Relaxed structures: La2O3

Shear strain was applied to La2O3 between [1-100] and [0001]. The strain is the decrease of the right angle between them, in hundredths of a radian. Only the atoms relaxed in the strained cells.

La2O3 (P-3m1), relaxed in SCAN (VASP):
{"group": "P-3m1", "cell": {"a": 3.922, "c": 6.117}, "sites": [["La", "2d", "1/3", "2/3", 0.2465], ["O", "1a", 0, 0, 0], ["O", "2d", "1/3", "2/3", 0.6459]]}

La2O3 (P-3m1), +1.8% shear strain between [1-100] and [0001], relaxed in r2SCAN (our DFT code):
{"group": "C2/m", "cell": {"a": 6.817, "b": 3.935, "c": 6.127, "beta": 91.03}, "sites": [["La", "4i", 0.1648, 0.5, 0.2462], ["O", "2a", 0, 0, 0], ["O", "4i", 0.1669, 0.5, 0.6461]]}

La2O3 (P-3m1), +1.8% shear strain between [1-100] and [0001], relaxed in PBEsol (VASP):
{"group": "C2/m", "cell": {"a": 6.763, "b": 3.905, "c": 6.036, "beta": 91.03}, "sites": [["La", "4i", 0.1649, 0.5, 0.2454], ["O", "2a", 0, 0, 0], ["O", "4i", 0.1668, 0.5, 0.646]]}

La2O3 (P-3m1), +1.8% shear strain between [1-100] and [0001], relaxed in LDA (GPAW):
{"group": "C2/m", "cell": {"a": 6.734, "b": 3.887, "c": 5.959, "beta": 91.03}, "sites": [["La", "4i", 0.165, 0.5, 0.244], ["O", "2a", 0, 0, 0], ["O", "4i", 0.1668, 0.5, 0.6466]]}

La2O3 (P-3m1), +1.8% shear strain between [1-100] and [0001], relaxed in SCAN (VASP):
{"group": "C2/m", "cell": {"a": 6.794, "b": 3.922, "c": 6.118, "beta": 91.03}, "sites": [["La", "4i", 0.1645, 0.5, 0.2465], ["O", "2a", 0, 0, 0], ["O", "4i", 0.167, 0.5, 0.6459]]}

La2O3 (P-3m1), +3.6% shear strain between [1-100] and [0001], relaxed in r2SCAN (our DFT code):
{"group": "C2/m", "cell": {"a": 6.817, "b": 3.935, "c": 6.128, "beta": 92.06}, "sites": [["La", "4i", 0.163, 0.5, 0.2463], ["O", "2a", 0, 0, 0], ["O", "4i", 0.1671, 0.5, 0.6461]]}

La2O3 (P-3m1), +3.6% shear strain between [1-100] and [0001], relaxed in PBEsol (VASP):
{"group": "C2/m", "cell": {"a": 6.764, "b": 3.905, "c": 6.037, "beta": 92.06}, "sites": [["La", "4i", 0.1632, 0.5, 0.2455], ["O", "2a", 0, 0, 0], ["O", "4i", 0.167, 0.5, 0.646]]}

La2O3 (P-3m1), +3.6% shear strain between [1-100] and [0001], relaxed in LDA (GPAW):
{"group": "C2/m", "cell": {"a": 6.734, "b": 3.887, "c": 5.959, "beta": 92.06}, "sites": [["La", "4i", 0.1634, 0.5, 0.2441], ["O", "2a", 0, 0, 0], ["O", "4i", 0.1669, 0.5, 0.6466]]}

La2O3 (P-3m1), +3.6% shear strain between [1-100] and [0001], relaxed in SCAN (VASP):
{"group": "C2/m", "cell": {"a": 6.795, "b": 3.922, "c": 6.118, "beta": 92.06}, "sites": [["La", "4i", 0.1628, 0.5, 0.2466], ["O", "2a", 0, 0, 0], ["O", "4i", 0.1672, 0.5, 0.6459]]}

La2O3 (P-3m1), +5.4% shear strain between [1-100] and [0001], relaxed in r2SCAN (our DFT code):
{"group": "C2/m", "cell": {"a": 6.819, "b": 3.935, "c": 6.129, "beta": 93.09}, "sites": [["La", "4i", 0.1613, 0.5, 0.2465], ["O", "2a", 0, 0, 0], ["O", "4i", 0.1674, 0.5, 0.646]]}

La2O3 (P-3m1), +5.4% shear strain between [1-100] and [0001], relaxed in PBEsol (VASP):
{"group": "C2/m", "cell": {"a": 6.765, "b": 3.905, "c": 6.038, "beta": 93.09}, "sites": [["La", "4i", 0.1615, 0.5, 0.2456], ["O", "2a", 0, 0, 0], ["O", "4i", 0.1673, 0.5, 0.646]]}

La2O3 (P-3m1), +5.4% shear strain between [1-100] and [0001], relaxed in LDA (GPAW):
{"group": "C2/m", "cell": {"a": 6.736, "b": 3.887, "c": 5.961, "beta": 93.09}, "sites": [["La", "4i", 0.1618, 0.5, 0.2442], ["O", "2a", 0, 0, 0], ["O", "4i", 0.167, 0.5, 0.6466]]}

La2O3 (P-3m1), +5.4% shear strain between [1-100] and [0001], relaxed in SCAN (VASP):
{"group": "C2/m", "cell": {"a": 6.796, "b": 3.922, "c": 6.12, "beta": 93.09}, "sites": [["La", "4i", 0.1612, 0.5, 0.2468], ["O", "2a", 0, 0, 0], ["O", "4i", 0.1674, 0.5, 0.6458]]}
